Relaxed structures: Sc6InAlN8

The amount of C in Sc6InAlN8 was varied, by putting it in place of one N atom (next to 1 Al and 5 Sc) in cells of 32 and 16 atoms. In each cell the atoms and the lattice relaxed.

C substituting for N (next to 1 Al and 5 Sc) in Sc6InAlN8 (Pmmm), 6.25% C, relaxed in PBE (VASP):
{"group": "Fmm2", "cell": {"a": 6.384, "b": 12.716, "c": 18.102}, "sites": [["Al", "4a", 0, 0, 0.2494], ["Al", "4a", 0, 0, 0.7503], ["C", "4a", 0, 0, 0.1293], ["In", "8c", 0, 0.2493, 0.9996], ["N", "4a", 0, 0, 0.37], ["N", "4a", 0, 0, 0.6297], ["N", "4a", 0, 0, 0.8703], ["N", "8c", 0, 0.2498, 0.6304], ["N", "8c", 0, 0.25, 0.8697], ["N", "16e", 0.2475, 0.1184, 0.7507], ["N", "16e", 0.2486, 0.1199, 0.4994], ["Sc", "4a", 0, 0, 0.0003], ["Sc", "4a", 0, 0, 0.4999], ["Sc", "8c", 0, 0.2496, 0.2506], ["Sc", "16e", 0.2477, 0.1242, 0.628], ["Sc", "16e", 0.2498, 0.1231, 0.8719]]}

C substituting for N (next to 1 Al and 5 Sc) in Sc6InAlN8 (Pmmm), 12.5% C, spin-polarized, relaxed in PBE (VASP):
16
Lattice="3.1959 0 0 0 0 -6.3894 0 9.0634 0" pbc="T T T"
N 1.598 4.555 -4.86
N 1.598 9.046 -4.852
Sc 1.598 2.318 -4.772
Sc 1.598 6.74 -4.817
N 0 2.364 -3.195
Sc 0 4.555 -3.195
N 0 6.705 -3.195
In 0 9.043 -3.195
Sc 1.598 2.318 -1.617
Sc 1.598 6.74 -1.572
N 1.598 4.555 -1.529
N 1.598 9.046 -1.538
Sc 0 0 0
C 0 2.353 0
Al 0 4.531 0
N 0 6.703 0
